BaAg2Pb (R-3m)

BaAg2Pb was derived from BaAg2Ga (R-3m; itself made from BaCu2Ga by substitution) by replacing Ga by Pb.

PBEsol: plane-wave DFT (VASP), gave the structure
PET-OMat-S: machine-learned potential, relaxed for itself
r2SCAN+D3(BJ): meta-GGA DFT (VASP), at the PBEsol geometry

Computing times, on virtual CPUs of a shared server
Method | k-points | One run
PBEsol (VASP) | 10×10×10 | 4.4 min on 1 CPU
r2SCAN+D3(BJ) (VASP) | 10×10×10 | 4.5 min on 8 CPUs
PET-OMat-S | n/a | under 1 s on 1 CPU
One run is the wall time to compute the 4-atom cell from scratch, at fixed geometry with those k-points, plus any analysis of its bands, orbitals and charges, which differs between methods.

The density of states is a broadened average over interpolated bands, and can be 20% or more from the value at the Fermi level itself. The Fermi velocity is from interpolated bands, which at times puts it 10 to 20% too low.

The crystal is trigonal (R-3m). Its primitive cell in JSON:
{"lattice_angstrom": [[-2.4561, -4.2541, 0.0], [2.4561, -4.2541, 0.0], [0.0, 2.836, 5.5123]], "species": ["Pb", "Ag", "Ag", "Ba"], "fractional": [[0.5, 0.5, 0.5], [0.7974, 0.7974, 0.3922], [0.2026, 0.2026, 0.6078], [0.0, 0.0, 0.0]]}

At 0 K, PET-OMat-S finds a vibration that is very soft or unstable.

Property | PBEsol | PET-OMat-S | r2SCAN+D3(BJ)
Formation energy (eV/atom) | −0.211 | −0.222 | n/a
Volume per atom (Å³) | 28.80 | 30.72 | n/a
Bulk modulus (GPa) | n/a | 31 | n/a
Density of states at E_F (states/eV per atom) | 0.32 | n/a | 0.29
Mean Fermi velocity (10⁵ m/s) | 6.6 | n/a | 7.2

It has no band gap in PBEsol.